Relaxed structures: NiTa2O6

In NiTa2O6, the spins of the Ni atoms were started parallel, alternating in sign from one plane of Ni to the next, or absent. The atoms, the lattice and the sizes of the moments relaxed in each state.

NiTa2O6 (P42/mnm), spins ferromagnetic, relaxed in LDA (VASP):
{"group": "P4_2/mnm", "cell": {"a": 4.685, "c": 8.947}, "sites": [["Ni", "2a", 0, 0, 0], ["O", "4f", 0.195, 0.805, 0.5], ["O", "8j", 0.2017, 0.7983, 0.1702], ["Ta", "4e", 0, 0, 0.331]]}

NiTa2O6 (P42/mnm), spins alternating (001) planes, relaxed in LDA (VASP):
{"group": "P4_2/mnm", "cell": {"a": 4.682, "c": 8.952}, "sites": [["Ni", "2a", 0, 0, 0], ["O", "4f", 0.1952, 0.8048, 0.5], ["O", "8j", 0.2015, 0.7985, 0.1702], ["Ta", "4e", 0, 0, 0.3311]]}

NiTa2O6 (P42/mnm), no spin, relaxed in LDA (VASP):
{"group": "P4_2/mnm", "cell": {"a": 4.66, "c": 8.936}, "sites": [["Ni", "2a", 0, 0, 0], ["O", "4f", 0.1974, 0.8026, 0.5], ["O", "8j", 0.1994, 0.8006, 0.1675], ["Ta", "4e", 0, 0, 0.3328]]}
